Monoclinic LiNiZr2F11 from first principles

The starting structure is that of NaCoZr2F11 (C2/m), with Co replaced by Ni, and Na replaced by Li.

Method
VASP relaxed the atoms and the lattice in PBE+U, with PBE PAW potentials (Li_sv, F, Ni_pv, Zr_sv), a 520 eV cutoff, Gaussian smearing of 0.05 eV, U = 6.2 eV on Ni d and 5×5×3 k-points along the computed cell's own vectors. r2SCAN was run once at that geometry, with no U, from the same starting spins. The spins are collinear and spin–orbit coupling is left out, so no moment has an orbital part. An atom's moment is the part within a sphere round it, so the atoms' moments needn't add up to the cell's. In a test, such moments on V to Ni lay typically 0.2 to 0.4 μB from measured ordered moments.

Computing times, on virtual CPUs of a shared server
Method | k-points | Work | Runs | Total CPU time
PBE+U (VASP) | 5×5×3 | 1 cell of 15 atoms, relaxed | 2 | 36 min
r2SCAN (VASP) | 5×5×3 | 1 cell of 15 atoms, fixed geometry | 1 | 47 min
A total includes any relaxation, mostly from another method's geometry, and further runs for band edges, spin states, other properties or references, whose cells and meshes can differ.

The PBE+U formation energy is against the pure elements, each relaxed by the same method but with no U on Ni. It includes the fitted corrections of Wang et al. (2021) that the Materials Project uses: −0.462 eV for each F and −2.541 eV for each Ni. In a test on known compounds, such values lay typically 0.05 eV per atom from measured enthalpies, and over 0.18 in one case of ten. It doesn't show whether the crystal is stable against other compounds.

Results
Property | Method and value
Net spin moment of the 15-atom cell | PBE+U gives 2.00 μB, r2SCAN gives 2.00 μB
Formation energy | PBE+U gives −3.655 eV/atom
Volume | PBE+U gives 13.80 Å³ per atom

In PBE+U the state given has parallel spins, and a gap at the computed k-points. Its spins started with sizes of 3 μB on Ni. The crystal was relaxed from a start with parallel spins. No other order was tried, so the true one is left open. The relaxation kept the symmetry of the atoms and their starting spins. Any distortions of under 0.02 Å were then averaged out.

Structure
The crystal is monoclinic (C2/m). Its 15-atom cell in JSON:
{"lattice_angstrom": [[4.4568, -3.3193, -0.0743], [4.4568, 3.3193, -0.0743], [-3.4661, 0.0, 7.0544]], "species": ["Li", "F", "F", "F", "F", "F", "F", "F", "F", "F", "F", "F", "Ni", "Zr", "Zr"], "fractional": [[0.0, 0.0, 0.0], [0.1997, 0.7959, 0.6946], [0.8003, 0.2041, 0.3054], [0.2424, 0.2424, 0.1003], [0.3221, 0.6779, 0.0], [0.7479, 0.7479, 0.3584], [0.6779, 0.3221, 0.0], [0.2041, 0.8003, 0.3054], [0.7959, 0.1997, 0.6946], [0.7576, 0.7576, 0.8997], [0.2521, 0.2521, 0.6416], [0.5, 0.5, 0.5], [0.0, 0.0, 0.5], [0.4929, 0.4929, 0.2294], [0.5071, 0.5071, 0.7706]]}

Spin moments in μB, in the same order of atoms:
PBE+U: 0.00 0.02 0.02 0.00 0.00 0.02 0.00 0.02 0.02 0.00 0.02 0.00 1.86 0.01 0.01
r2SCAN: 0.00 0.03 0.03 0.00 0.00 0.03 0.00 0.03 0.03 0.00 0.03 0.00 1.79 0.01 0.01